Relaxed structures: GaAl4AsSb4

In GaAl4AsSb4, one Sb atom in 28 (site 3 of 4) was replaced by Si, P or Te. All runs used one cell of 70 atoms, in which the atoms and the lattice relaxed.

GaAl4AsSb4 (R3m), relaxed in HSE06:
{"group": "R3m", "cell": {"a": 4.296, "c": 52.647}, "sites": [["Al", "3a", 0, 0, 0.1969], ["Al", "3a", 0, 0, 0.4015], ["Al", "3a", 0, 0, 0.5984], ["Al", "3a", 0, 0, 0], ["As", "3a", 0, 0, 0.1502], ["Ga", "3a", 0, 0, 0.8028], ["Sb", "3a", 0, 0, 0.3508], ["Sb", "3a", 0, 0, 0.5478], ["Sb", "3a", 0, 0, 0.7523], ["Sb", "3a", 0, 0, 0.9493]]}

GaAl4AsSb4 (R3m), relaxed in HISS+SOC:
{"group": "R3m", "cell": {"a": 4.277, "c": 52.412}, "sites": [["Al", "3a", 0, 0, 0.1968], ["Al", "3a", 0, 0, 0.4016], ["Al", "3a", 0, 0, 0.5984], ["Al", "3a", 0, 0, 0], ["As", "3a", 0, 0, 0.15], ["Ga", "3a", 0, 0, 0.8028], ["Sb", "3a", 0, 0, 0.3509], ["Sb", "3a", 0, 0, 0.5477], ["Sb", "3a", 0, 0, 0.7524], ["Sb", "3a", 0, 0, 0.9493]]}

Si substituting for Sb (site 3 of 4) in GaAl4AsSb4 (R3m), 1 in 28, relaxed in r2SCAN:
{"group": "R3", "cell": {"a": 11.335, "c": 52.686}, "sites": [["Al", "3a", 0, 0, 0.0227], ["Al", "3a", 0, 0, 0.4285], ["Al", "3a", 0, 0, 0.6253], ["Al", "3a", 0, 0, 0.8302], ["Al", "9b", 0.047, 0.2378, 0.4969], ["Al", "9b", 0.0473, 0.2371, 0.0947], ["Al", "9b", 0.0475, 0.239, 0.6933], ["Al", "9b", 0.0494, 0.2392, 0.2921], ["Al", "9b", 0.1427, 0.7142, 0.8303], ["Al", "9b", 0.1428, 0.7146, 0.4284], ["Al", "9b", 0.1437, 0.716, 0.0266], ["Al", "9b", 0.1572, 0.7101, 0.6263], ["As", "3a", 0, 0, 0.5787], ["As", "9b", 0.0477, 0.2384, 0.2454], ["As", "9b", 0.1437, 0.7139, 0.5794], ["Ga", "3a", 0, 0, 0.2316], ["Ga", "9b", 0.0471, 0.2365, 0.8982], ["Ga", "9b", 0.1413, 0.7131, 0.2318], ["Sb", "3a", 0, 0, 0.1811], ["Sb", "3a", 0, 0, 0.3779], ["Sb", "3a", 0, 0, 0.7795], ["Sb", "9b", 0.0465, 0.2338, 0.0442], ["Sb", "9b", 0.0467, 0.2381, 0.4461], ["Sb", "9b", 0.0476, 0.2382, 0.8478], ["Sb", "9b", 0.0517, 0.2411, 0.6429], ["Sb", "9b", 0.1415, 0.7167, 0.9762], ["Sb", "9b", 0.1424, 0.7136, 0.1812], ["Sb", "9b", 0.1425, 0.7142, 0.3779], ["Sb", "9b", 0.1428, 0.7141, 0.7796], ["Si", "3a", 0, 0, 0.9763]]}

Si substituting for Sb (site 3 of 4) in GaAl4AsSb4 (R3m), 1 in 28, relaxed in PBEsol:
{"group": "R3", "cell": {"a": 11.31, "c": 52.463}, "sites": [["Al", "3a", 0, 0, 0.1697], ["Al", "3a", 0, 0, 0.3748], ["Al", "3a", 0, 0, 0.5715], ["Al", "3a", 0, 0, 0.9774], ["Al", "9b", 0.0434, 0.8238, 0.0405], ["Al", "9b", 0.0476, 0.8094, 0.8363], ["Al", "9b", 0.0479, 0.8095, 0.2382], ["Al", "9b", 0.0495, 0.8104, 0.6401], ["Al", "9b", 0.1417, 0.4277, 0.9734], ["Al", "9b", 0.1424, 0.4288, 0.1697], ["Al", "9b", 0.1434, 0.4274, 0.3747], ["Al", "9b", 0.1436, 0.4296, 0.5719], ["As", "3a", 0, 0, 0.4216], ["As", "9b", 0.0473, 0.8102, 0.0876], ["As", "9b", 0.1424, 0.4282, 0.4215], ["Ga", "3a", 0, 0, 0.768], ["Ga", "9b", 0.0466, 0.8081, 0.4346], ["Ga", "9b", 0.144, 0.4301, 0.7681], ["Sb", "3a", 0, 0, 0.2205], ["Sb", "3a", 0, 0, 0.6222], ["Sb", "3a", 0, 0, 0.8187], ["Sb", "9b", 0.0469, 0.809, 0.4853], ["Sb", "9b", 0.0475, 0.809, 0.2889], ["Sb", "9b", 0.0475, 0.8095, 0.8871], ["Sb", "9b", 0.0499, 0.8079, 0.6906], ["Sb", "9b", 0.1419, 0.4286, 0.2205], ["Sb", "9b", 0.1428, 0.4285, 0.8187], ["Sb", "9b", 0.1442, 0.4254, 0.0239], ["Sb", "9b", 0.1463, 0.4333, 0.6226], ["Si", "3a", 0, 0, 0.0239]]}

P substituting for Sb (site 3 of 4) in GaAl4AsSb4 (R3m), 1 in 28, relaxed in r2SCAN:
{"group": "R3", "cell": {"a": 11.343, "c": 52.453}, "sites": [["Al", "3a", 0, 0, 0.0541], ["Al", "3a", 0, 0, 0.2588], ["Al", "3a", 0, 0, 0.451], ["Al", "3a", 0, 0, 0.8571], ["Al", "9b", 0.0457, 0.2373, 0.9255], ["Al", "9b", 0.0469, 0.2355, 0.523], ["Al", "9b", 0.0476, 0.2381, 0.1221], ["Al", "9b", 0.0527, 0.241, 0.7209], ["Al", "9b", 0.1427, 0.7141, 0.2588], ["Al", "9b", 0.1432, 0.7153, 0.8571], ["Al", "9b", 0.1437, 0.7154, 0.4554], ["Al", "9b", 0.1573, 0.7093, 0.0553], ["As", "3a", 0, 0, 0.0074], ["As", "9b", 0.0483, 0.2386, 0.674], ["As", "9b", 0.1456, 0.7132, 0.0082], ["Ga", "3a", 0, 0, 0.6602], ["Ga", "9b", 0.047, 0.2371, 0.3268], ["Ga", "9b", 0.1408, 0.7126, 0.6606], ["P", "3a", 0, 0, 0.4045], ["Sb", "3a", 0, 0, 0.208], ["Sb", "3a", 0, 0, 0.6096], ["Sb", "3a", 0, 0, 0.8064], ["Sb", "9b", 0.0452, 0.2379, 0.8745], ["Sb", "9b", 0.0463, 0.2335, 0.472], ["Sb", "9b", 0.0476, 0.2383, 0.2763], ["Sb", "9b", 0.053, 0.2424, 0.0715], ["Sb", "9b", 0.1413, 0.7122, 0.6098], ["Sb", "9b", 0.1425, 0.714, 0.2079], ["Sb", "9b", 0.1426, 0.7146, 0.8064], ["Sb", "9b", 0.1437, 0.7202, 0.4048]]}

P substituting for Sb (site 3 of 4) in GaAl4AsSb4 (R3m), 1 in 28, relaxed in PBEsol:
{"group": "R3", "cell": {"a": 11.308, "c": 52.327}, "sites": [["Al", "3a", 0, 0, 0.0221], ["Al", "3a", 0, 0, 0.4285], ["Al", "3a", 0, 0, 0.6253], ["Al", "3a", 0, 0, 0.8303], ["Al", "9b", 0.0453, 0.2372, 0.497], ["Al", "9b", 0.0468, 0.2352, 0.0943], ["Al", "9b", 0.0474, 0.238, 0.6934], ["Al", "9b", 0.0532, 0.2414, 0.2921], ["Al", "9b", 0.1427, 0.7141, 0.8303], ["Al", "9b", 0.1432, 0.7154, 0.4285], ["Al", "9b", 0.1437, 0.7154, 0.0267], ["Al", "9b", 0.1575, 0.7091, 0.6266], ["As", "3a", 0, 0, 0.5786], ["As", "9b", 0.0483, 0.2386, 0.2452], ["As", "9b", 0.1455, 0.7132, 0.5795], ["Ga", "3a", 0, 0, 0.232], ["Ga", "9b", 0.0471, 0.2373, 0.8985], ["Ga", "9b", 0.1407, 0.7125, 0.2324], ["P", "3a", 0, 0, 0.9758], ["Sb", "3a", 0, 0, 0.1813], ["Sb", "3a", 0, 0, 0.3779], ["Sb", "3a", 0, 0, 0.7795], ["Sb", "9b", 0.0449, 0.2379, 0.446], ["Sb", "9b", 0.0462, 0.2331, 0.0433], ["Sb", "9b", 0.0476, 0.2384, 0.8479], ["Sb", "9b", 0.0535, 0.2425, 0.6428], ["Sb", "9b", 0.1412, 0.7119, 0.1815], ["Sb", "9b", 0.1424, 0.7145, 0.3778], ["Sb", "9b", 0.1425, 0.714, 0.7795], ["Sb", "9b", 0.1439, 0.7206, 0.9761]]}

P substituting for Sb (site 3 of 4) in GaAl4AsSb4 (R3m), 1 in 28, relaxed in HSE06:
{"group": "R3", "cell": {"a": 11.326, "c": 52.452}, "sites": [["Al", "3a", 0, 0, 0.1158], ["Al", "3a", 0, 0, 0.3082], ["Al", "3a", 0, 0, 0.7142], ["Al", "3a", 0, 0, 0.9114], ["Al", "9b", 0.0457, 0.2373, 0.7825], ["Al", "9b", 0.0468, 0.2355, 0.3801], ["Al", "9b", 0.0475, 0.2381, 0.9793], ["Al", "9b", 0.0528, 0.241, 0.5781], ["Al", "9b", 0.1427, 0.7141, 0.1158], ["Al", "9b", 0.1432, 0.7153, 0.7142], ["Al", "9b", 0.1437, 0.7154, 0.3126], ["Al", "9b", 0.1572, 0.7093, 0.9126], ["As", "3a", 0, 0, 0.8646], ["As", "9b", 0.0483, 0.2386, 0.5313], ["As", "9b", 0.1455, 0.7132, 0.8654], ["Ga", "3a", 0, 0, 0.5173], ["Ga", "9b", 0.0471, 0.2372, 0.184], ["Ga", "9b", 0.1409, 0.7126, 0.5177], ["P", "3a", 0, 0, 0.2617], ["Sb", "3a", 0, 0, 0.0651], ["Sb", "3a", 0, 0, 0.4667], ["Sb", "3a", 0, 0, 0.6636], ["Sb", "9b", 0.0452, 0.2379, 0.7315], ["Sb", "9b", 0.0463, 0.2335, 0.3291], ["Sb", "9b", 0.0476, 0.2383, 0.1333], ["Sb", "9b", 0.053, 0.2424, 0.9287], ["Sb", "9b", 0.1414, 0.7123, 0.4669], ["Sb", "9b", 0.1425, 0.7145, 0.6635], ["Sb", "9b", 0.1426, 0.714, 0.065], ["Sb", "9b", 0.1438, 0.7202, 0.262]]}

P substituting for Sb (site 3 of 4) in GaAl4AsSb4 (R3m), 1 in 28, relaxed in HISS+SOC:
{"group": "R3", "cell": {"a": 11.278, "c": 52.221}, "sites": [["Al", "3a", 0, 0, 0.0224], ["Al", "3a", 0, 0, 0.4285], ["Al", "3a", 0, 0, 0.6256], ["Al", "3a", 0, 0, 0.8302], ["Al", "9b", 0.0457, 0.2374, 0.4969], ["Al", "9b", 0.0469, 0.2355, 0.0944], ["Al", "9b", 0.0475, 0.2381, 0.6936], ["Al", "9b", 0.0528, 0.2409, 0.2923], ["Al", "9b", 0.1427, 0.7141, 0.8302], ["Al", "9b", 0.1432, 0.7152, 0.4285], ["Al", "9b", 0.1436, 0.7153, 0.0269], ["Al", "9b", 0.1571, 0.7094, 0.6268], ["As", "3a", 0, 0, 0.5788], ["As", "9b", 0.0483, 0.2386, 0.2454], ["As", "9b", 0.1455, 0.7133, 0.5796], ["Ga", "3a", 0, 0, 0.2316], ["Ga", "9b", 0.0471, 0.2372, 0.8982], ["Ga", "9b", 0.1409, 0.7126, 0.232], ["P", "3a", 0, 0, 0.9759], ["Sb", "3a", 0, 0, 0.1811], ["Sb", "3a", 0, 0, 0.3778], ["Sb", "3a", 0, 0, 0.7795], ["Sb", "9b", 0.0453, 0.2379, 0.4459], ["Sb", "9b", 0.0463, 0.2335, 0.0434], ["Sb", "9b", 0.0476, 0.2384, 0.8477], ["Sb", "9b", 0.0529, 0.2423, 0.6429], ["Sb", "9b", 0.1414, 0.7123, 0.1813], ["Sb", "9b", 0.1425, 0.7145, 0.3778], ["Sb", "9b", 0.1426, 0.714, 0.7794], ["Sb", "9b", 0.1437, 0.7202, 0.9762]]}

Te substituting for Sb (site 3 of 4) in GaAl4AsSb4 (R3m), 1 in 28, relaxed in r2SCAN:
{"group": "R3", "cell": {"a": 11.405, "c": 52.617}, "sites": [["Al", "3a", 0, 0, 0.0286], ["Al", "3a", 0, 0, 0.4288], ["Al", "3a", 0, 0, 0.6248], ["Al", "3a", 0, 0, 0.8305], ["Al", "9b", 0.0471, 0.2379, 0.4972], ["Al", "9b", 0.0475, 0.2377, 0.0955], ["Al", "9b", 0.048, 0.2373, 0.6937], ["Al", "9b", 0.049, 0.2387, 0.2913], ["Al", "9b", 0.1363, 0.7156, 0.6243], ["Al", "9b", 0.1424, 0.7131, 0.027], ["Al", "9b", 0.1429, 0.7143, 0.8305], ["Al", "9b", 0.1432, 0.7146, 0.4289], ["As", "3a", 0, 0, 0.5782], ["As", "9b", 0.0482, 0.238, 0.2448], ["As", "9b", 0.144, 0.714, 0.578], ["Ga", "3a", 0, 0, 0.2317], ["Ga", "9b", 0.0479, 0.2394, 0.8984], ["Ga", "9b", 0.1433, 0.7144, 0.2318], ["Sb", "3a", 0, 0, 0.181], ["Sb", "3a", 0, 0, 0.3779], ["Sb", "3a", 0, 0, 0.7796], ["Sb", "9b", 0.0469, 0.2379, 0.643], ["Sb", "9b", 0.0472, 0.2379, 0.4462], ["Sb", "9b", 0.0476, 0.2382, 0.8477], ["Sb", "9b", 0.048, 0.2397, 0.0445], ["Sb", "9b", 0.1424, 0.7137, 0.1811], ["Sb", "9b", 0.1427, 0.7143, 0.7795], ["Sb", "9b", 0.1432, 0.7147, 0.378], ["Sb", "9b", 0.1448, 0.7158, 0.9763], ["Te", "3a", 0, 0, 0.9761]]}

Te substituting for Sb (site 3 of 4) in GaAl4AsSb4 (R3m), 1 in 28, relaxed in PBEsol:
{"group": "R3", "cell": {"a": 11.365, "c": 52.488}, "sites": [["Al", "3a", 0, 0, 0.0896], ["Al", "3a", 0, 0, 0.2855], ["Al", "3a", 0, 0, 0.6858], ["Al", "3a", 0, 0, 0.8837], ["Al", "9b", 0.0463, 0.809, 0.354], ["Al", "9b", 0.0475, 0.8095, 0.5505], ["Al", "9b", 0.048, 0.8099, 0.9521], ["Al", "9b", 0.0488, 0.8032, 0.7567], ["Al", "9b", 0.1425, 0.4289, 0.8838], ["Al", "9b", 0.1433, 0.4291, 0.2855], ["Al", "9b", 0.1439, 0.4278, 0.0897], ["Al", "9b", 0.1442, 0.4295, 0.6873], ["As", "3a", 0, 0, 0.1362], ["As", "9b", 0.0473, 0.8108, 0.8031], ["As", "9b", 0.1436, 0.4286, 0.1363], ["Ga", "3a", 0, 0, 0.4825], ["Ga", "9b", 0.0475, 0.8097, 0.1491], ["Ga", "9b", 0.1417, 0.4272, 0.4825], ["Sb", "3a", 0, 0, 0.3363], ["Sb", "3a", 0, 0, 0.5332], ["Sb", "3a", 0, 0, 0.9346], ["Sb", "9b", 0.0469, 0.809, 0.1998], ["Sb", "9b", 0.0476, 0.8093, 0.6014], ["Sb", "9b", 0.0481, 0.8099, 0.0029], ["Sb", "9b", 0.0495, 0.8119, 0.4046], ["Sb", "9b", 0.1415, 0.4268, 0.3365], ["Sb", "9b", 0.1422, 0.4288, 0.7379], ["Sb", "9b", 0.1425, 0.4288, 0.9347], ["Sb", "9b", 0.1427, 0.4284, 0.5332], ["Te", "3a", 0, 0, 0.7381]]}

Te substituting for Sb (site 3 of 4) in GaAl4AsSb4 (R3m), 1 in 28, relaxed in HSE06:
{"group": "R3", "cell": {"a": 11.391, "c": 52.624}, "sites": [["Al", "3a", 0, 0, 0.0894], ["Al", "3a", 0, 0, 0.2855], ["Al", "3a", 0, 0, 0.6857], ["Al", "3a", 0, 0, 0.8839], ["Al", "9b", 0.0464, 0.809, 0.3539], ["Al", "9b", 0.0476, 0.8095, 0.5506], ["Al", "9b", 0.048, 0.8098, 0.9521], ["Al", "9b", 0.0489, 0.8031, 0.7565], ["Al", "9b", 0.1426, 0.4288, 0.8839], ["Al", "9b", 0.1432, 0.429, 0.2855], ["Al", "9b", 0.1437, 0.4279, 0.0895], ["Al", "9b", 0.1441, 0.4294, 0.6872], ["As", "3a", 0, 0, 0.136], ["As", "9b", 0.0473, 0.8107, 0.8028], ["As", "9b", 0.1435, 0.4286, 0.1361], ["Ga", "3a", 0, 0, 0.4826], ["Ga", "9b", 0.0476, 0.8099, 0.1492], ["Ga", "9b", 0.1418, 0.4272, 0.4826], ["Sb", "3a", 0, 0, 0.3363], ["Sb", "3a", 0, 0, 0.5334], ["Sb", "3a", 0, 0, 0.9347], ["Sb", "9b", 0.047, 0.8091, 0.2], ["Sb", "9b", 0.0476, 0.8093, 0.6015], ["Sb", "9b", 0.0481, 0.8099, 0.0029], ["Sb", "9b", 0.0492, 0.8116, 0.4046], ["Sb", "9b", 0.1416, 0.4269, 0.3365], ["Sb", "9b", 0.1422, 0.4287, 0.7379], ["Sb", "9b", 0.1426, 0.4287, 0.9348], ["Sb", "9b", 0.1428, 0.4284, 0.5334], ["Te", "3a", 0, 0, 0.7381]]}
